Relaxed structures: MgCdZnO3

The amount of Ga in MgCdZnO3 was varied, by putting it in place of one Zn atom (site 2 of 2) in cells of 48 and 24 atoms. In each cell the atoms and the lattice relaxed.

Ga substituting for Zn (site 2 of 2) in MgCdZnO3 (P2/m), 12.5% Ga, relaxed in r2SCAN:
{"group": "C2/m", "cell": {"a": 10.918, "b": 12.511, "c": 9.382, "beta": 125.19}, "sites": [["Cd", "4i", 0.1686, 0, 0.6722], ["Cd", "4i", 0.1705, 0.5, 0.6772], ["Cd", "8j", 0.172, 0.2488, 0.6762], ["Ga", "2b", 0, 0.5, 0], ["Mg", "8j", 0.0827, 0.3747, 0.3328], ["Mg", "8j", 0.0831, 0.1247, 0.3292], ["O", "4f", 0.25, 0.25, 0.5], ["O", "4h", 0, 0.126, 0.5], ["O", "4h", 0, 0.3755, 0.5], ["O", "4i", 0.0716, 0.5, 0.8418], ["O", "4i", 0.0767, 0, 0.8379], ["O", "4i", 0.2493, 0, 0.4981], ["O", "8j", 0.0768, 0.2498, 0.8373], ["O", "8j", 0.145, 0.3816, 0.1458], ["O", "8j", 0.1524, 0.1259, 0.1508], ["Zn", "2a", 0, 0, 0], ["Zn", "4g", 0, 0.2502, 0], ["Zn", "8j", 0.2456, 0.126, 0.9988]]}

Ga substituting for Zn (site 2 of 2) in MgCdZnO3 (P2/m), 12.5% Ga, relaxed in PBEsol:
{"group": "C2/m", "cell": {"a": 10.891, "b": 12.513, "c": 9.367, "beta": 125.1}, "sites": [["Cd", "4i", 0.1685, 0, 0.6723], ["Cd", "4i", 0.1708, 0.5, 0.6776], ["Cd", "8j", 0.1719, 0.2491, 0.6763], ["Ga", "2b", 0, 0.5, 0], ["Mg", "8j", 0.0828, 0.1247, 0.3295], ["Mg", "8j", 0.083, 0.3747, 0.3335], ["O", "4f", 0.25, 0.25, 0.5], ["O", "4h", 0, 0.1262, 0.5], ["O", "4h", 0, 0.3757, 0.5], ["O", "4i", 0.0706, 0.5, 0.8408], ["O", "4i", 0.0768, 0, 0.8383], ["O", "4i", 0.249, 0, 0.4979], ["O", "8j", 0.0766, 0.2499, 0.8374], ["O", "8j", 0.146, 0.3813, 0.1448], ["O", "8j", 0.1528, 0.1259, 0.1499], ["Zn", "2a", 0, 0, 0], ["Zn", "4g", 0, 0.2501, 0], ["Zn", "8j", 0.246, 0.1261, 0.9985]]}

Ga substituting for Zn (site 2 of 2) in MgCdZnO3 (P2/m), 25% Ga, relaxed in r2SCAN:
{"group": "C2/m", "cell": {"a": 10.963, "b": 6.259, "c": 9.372, "beta": 125.08}, "sites": [["Cd", "4i", 0.1677, 0.5, 0.6719], ["Cd", "4i", 0.1735, 0, 0.6809], ["Ga", "2a", 0, 0, 0], ["Mg", "8j", 0.0836, 0.2508, 0.3326], ["O", "4h", 0, 0.245, 0.5], ["O", "4i", 0.0694, 0, 0.8397], ["O", "4i", 0.0769, 0.5, 0.8391], ["O", "4i", 0.2468, 0.5, 0.4946], ["O", "8j", 0.1454, 0.2373, 0.146], ["Zn", "2b", 0, 0.5, 0], ["Zn", "4e", 0.25, 0.25, 0]]}

Ga substituting for Zn (site 2 of 2) in MgCdZnO3 (P2/m), 25% Ga, relaxed in PBEsol:
{"group": "C2/m", "cell": {"a": 10.935, "b": 6.258, "c": 9.364, "beta": 125.01}, "sites": [["Cd", "4i", 0.1678, 0, 0.6721], ["Cd", "4i", 0.1735, 0.5, 0.6808], ["Ga", "2b", 0, 0.5, 0], ["Mg", "8j", 0.0835, 0.2491, 0.3332], ["O", "4h", 0, 0.255, 0.5], ["O", "4i", 0.0694, 0.5, 0.8392], ["O", "4i", 0.078, 0, 0.8404], ["O", "4i", 0.2466, 0, 0.4943], ["O", "8j", 0.146, 0.2621, 0.1455], ["Zn", "2a", 0, 0, 0], ["Zn", "4e", 0.25, 0.25, 0]]}
